Crystal record: W3Re (P2/m)

The starting structure is that of W (Im-3m), with 1/4 of the W replaced by Re in one ordered arrangement.

Structure relaxed by PBEsol in the program GPAW. Also run on that structure: r2SCAN (our DFT code). Relaxed separately: the machine-learned potential PET-MAD-S 1.6 and PBE (our DFT code).

Computing times, on virtual CPUs of a shared Intel Xeon (Granite Rapids) server
Method | k-points | One run
PBEsol (GPAW) | 15×9×8 | not given
PBE (our DFT code) | 15×9×8 | 90 s on 1 CPU
r2SCAN (our DFT code) | 15×9×8 | 1.7 min on 4 CPUs
PET-MAD-S 1.6 | n/a | under 1 s on 1 CPU
One run is the wall time to compute the 4-atom cell from scratch, at fixed geometry with those k-points, plus any analysis of its bands, orbitals and charges, which differs between methods.

The density of states is a broadened average over interpolated bands, and can be 20% or more from the value at the Fermi level itself. The Fermi velocity is from interpolated bands, which at times puts it 10 to 20% too low. The k-mesh alone can make changes of about 3% in the density of states, so its trend here is hardly resolved.

The crystal is monoclinic (P2/m). Its primitive cell in extended XYZ format, in Å:
4
Lattice="-2.7201 0 -0.0001 0 -4.4351 0 0.9077 0 5.1126" pbc="T T T"
W 0 0 0
W 0.011 -2.218 3.832
W -1.823 -2.218 1.28
Re -0.906 0 2.556

Property | PBEsol | PET-MAD-S 1.6 | r2SCAN | PBE
Formation energy (eV/atom) | 0.060 | 0.027 | n/a | 0.054
Volume per atom (Å³) | 15.42 | 15.61 | n/a | 15.85
Bulk modulus (GPa) | n/a | 243 | n/a | 317
Density of states at E_F (states/eV per atom) | 0.72 | n/a | 0.64 | 0.73
Shear modulus (GPa) | n/a | 110 | n/a | 146
Debye temperature from elasticity (K) | n/a | 315 | n/a | 363
Highest phonon at Γ (cm⁻¹) | 217 | 194 | n/a | 209
Mean Fermi velocity (10⁵ m/s) | 6.1 | n/a | 6.5 | 6.0

It has no band gap in PBEsol, and the states at the Fermi level are mainly W d and Re d. The force field EAM disagrees on the shear modulus, giving 207 GPa.

At 0 K, PBEsol finds no imaginary vibration at the zone centre. In PBEsol it is unstable against its elements.